Relaxed structures: WMoTe4

A uniaxial stress strained WMoTe4 along [001]. Positive strain is tensile. Indices refer to the conventional cell of the ordered crystal (Pmmn). On the hexagonal axes of the simpler crystal in which Mo and W aren't told apart, [001] is of the type <10-10>. The atoms and the rest of the lattice relaxed, so that the only stress is the imposed one.

WMoTe4 (Pmmn), relaxed in rVV10:
{"group": "Pmmn", "origin": 2, "cell": {"a": 3.599, "b": 14.235, "c": 6.235}, "sites": [["Mo", "2b", 0.25, 0.75, 0.5824], ["Te", "4e", 0.25, 0.1215, 0.583], ["Te", "4e", 0.25, 0.6218, 0.9162], ["W", "2a", 0.25, 0.25, 0.9156]]}

WMoTe4 (Pmmn), -1.5% uniaxial strain along [001], relaxed in rVV10:
{"group": "Pmmn", "origin": 2, "cell": {"a": 3.611, "b": 14.277, "c": 6.141}, "sites": [["Mo", "2b", 0.25, 0.75, 0.5825], ["Te", "4e", 0.25, 0.1214, 0.5815], ["Te", "4e", 0.25, 0.6216, 0.9176], ["W", "2a", 0.25, 0.25, 0.9158]]}

WMoTe4 (Pmmn), -0.75% uniaxial strain along [001], relaxed in rVV10:
{"group": "Pmmn", "origin": 2, "cell": {"a": 3.604, "b": 14.258, "c": 6.188}, "sites": [["Mo", "2b", 0.25, 0.75, 0.5823], ["Te", "4e", 0.25, 0.1215, 0.5825], ["Te", "4e", 0.25, 0.6217, 0.9166], ["W", "2a", 0.25, 0.25, 0.916]]}

WMoTe4 (Pmmn), +0.75% uniaxial strain along [001], relaxed in rVV10:
{"group": "Pmmn", "origin": 2, "cell": {"a": 3.593, "b": 14.211, "c": 6.281}, "sites": [["Mo", "2b", 0.25, 0.75, 0.5821], ["Te", "4e", 0.25, 0.1216, 0.5839], ["Te", "4e", 0.25, 0.6219, 0.9154], ["W", "2a", 0.25, 0.25, 0.9157]]}

WMoTe4 (Pmmn), +1.5% uniaxial strain along [001], relaxed in rVV10:
{"group": "Pmmn", "origin": 2, "cell": {"a": 3.588, "b": 14.186, "c": 6.328}, "sites": [["Mo", "2b", 0.25, 0.75, 0.5819], ["Te", "4e", 0.25, 0.1216, 0.5848], ["Te", "4e", 0.25, 0.622, 0.9147], ["W", "2a", 0.25, 0.25, 0.9158]]}

WMoTe4 (Pmmn), +1.5% uniaxial strain along [001], other dimensions held, relaxed in rVV10:
{"group": "Pmmn", "origin": 2, "cell": {"a": 3.599, "b": 14.234, "c": 6.328}, "sites": [["Mo", "2b", 0.25, 0.75, 0.5835], ["Te", "4e", 0.25, 0.1222, 0.5828], ["Te", "4e", 0.25, 0.6225, 0.9167], ["W", "2a", 0.25, 0.25, 0.9142]]}
